Relaxed structures: Au5Sn

In Au5Sn, one Sn atom in 4 was replaced by Fe or Co. All runs used one cell of 24 atoms, in which the atoms and the lattice relaxed.

Au5Sn (R32), relaxed in HSE12:
{"group": "R32", "cell": {"a": 5.105, "c": 14.613}, "sites": [["Au", "6c", 0, 0, 0.1695], ["Au", "9d", 0, 0.6703, 0], ["Sn", "3b", 0, 0, 0.5]]}

Fe substituting for Sn in Au5Sn (R32), 1 in 4, spin-polarized, relaxed in r2SCAN:
{"group": "R32", "cell": {"a": 10.107, "c": 14.691}, "sites": [["Au", "6c", 0, 0, 0.1696], ["Au", "9d", 0, 0.1662, 0], ["Au", "9d", 0, 0.6681, 0], ["Au", "18f", 0.0043, 0.1664, 0.3368], ["Au", "18f", 0.0099, 0.5052, 0.1687], ["Fe", "3b", 0, 0, 0.5], ["Sn", "9e", 0, 0.499, 0.5]]}

Fe substituting for Sn in Au5Sn (R32), 1 in 4, spin-polarized, relaxed in PBEsol:
{"group": "R32", "cell": {"a": 10.05, "c": 14.403}, "sites": [["Au", "6c", 0, 0, 0.1698], ["Au", "9d", 0, 0.1659, 0], ["Au", "9d", 0, 0.668, 0], ["Au", "18f", 0.0054, 0.1664, 0.3369], ["Au", "18f", 0.0091, 0.5049, 0.1688], ["Fe", "3b", 0, 0, 0.5], ["Sn", "9e", 0, 0.4981, 0.5]]}

Fe substituting for Sn in Au5Sn (R32), 1 in 4, spin-polarized, relaxed in HSE06:
{"group": "R32", "cell": {"a": 10.158, "c": 14.579}, "sites": [["Au", "6c", 0, 0, 0.1685], ["Au", "9d", 0, 0.1656, 0], ["Au", "9d", 0, 0.6656, 0], ["Au", "18f", 0.0029, 0.1667, 0.3351], ["Au", "18f", 0.0087, 0.5044, 0.1691], ["Fe", "3b", 0, 0, 0.5], ["Sn", "9e", 0, 0.4993, 0.5]]}

Fe substituting for Sn in Au5Sn (R32), 1 in 4, spin-polarized, relaxed in HSE12:
{"group": "R32", "cell": {"a": 10.16, "c": 14.558}, "sites": [["Au", "6c", 0, 0, 0.1682], ["Au", "9d", 0, 0.1657, 0], ["Au", "9d", 0, 0.6654, 0], ["Au", "18f", 0.0026, 0.1667, 0.3349], ["Au", "18f", 0.0084, 0.5042, 0.1691], ["Fe", "3b", 0, 0, 0.5], ["Sn", "9e", 0, 0.4993, 0.5]]}

Co substituting for Sn in Au5Sn (R32), 1 in 4, spin-polarized, relaxed in r2SCAN:
{"group": "R32", "cell": {"a": 10.123, "c": 14.619}, "sites": [["Au", "6c", 0, 0, 0.1694], ["Au", "9d", 0, 0.1664, 0], ["Au", "9d", 0, 0.6672, 0], ["Au", "18f", 0.0047, 0.1663, 0.337], ["Au", "18f", 0.0096, 0.5051, 0.169], ["Co", "3b", 0, 0, 0.5], ["Sn", "9e", 0, 0.4987, 0.5]]}

Co substituting for Sn in Au5Sn (R32), 1 in 4, spin-polarized, relaxed in PBEsol:
{"group": "R32", "cell": {"a": 10.048, "c": 14.364}, "sites": [["Au", "6c", 0, 0, 0.1699], ["Au", "9d", 0, 0.166, 0], ["Au", "9d", 0, 0.6675, 0], ["Au", "18f", 0.004, 0.1654, 0.3374], ["Au", "18f", 0.0096, 0.5053, 0.1681], ["Co", "3b", 0, 0, 0.5], ["Sn", "9e", 0, 0.4978, 0.5]]}

Co substituting for Sn in Au5Sn (R32), 1 in 4, spin-polarized, relaxed in HSE06:
{"group": "R32", "cell": {"a": 10.154, "c": 14.548}, "sites": [["Au", "6c", 0, 0, 0.168], ["Au", "9d", 0, 0.1662, 0], ["Au", "9d", 0, 0.6651, 0], ["Au", "18f", 0.003, 0.1662, 0.3356], ["Au", "18f", 0.0085, 0.5044, 0.1691], ["Co", "3b", 0, 0, 0.5], ["Sn", "9e", 0, 0.4994, 0.5]]}

Co substituting for Sn in Au5Sn (R32), 1 in 4, spin-polarized, relaxed in HSE12:
{"group": "R32", "cell": {"a": 10.152, "c": 14.53}, "sites": [["Au", "6c", 0, 0, 0.1676], ["Au", "9d", 0, 0.1665, 0], ["Au", "9d", 0, 0.665, 0], ["Au", "18f", 0.0027, 0.166, 0.3355], ["Au", "18f", 0.0081, 0.5042, 0.1689], ["Co", "3b", 0, 0, 0.5], ["Sn", "9e", 0, 0.4995, 0.5]]}
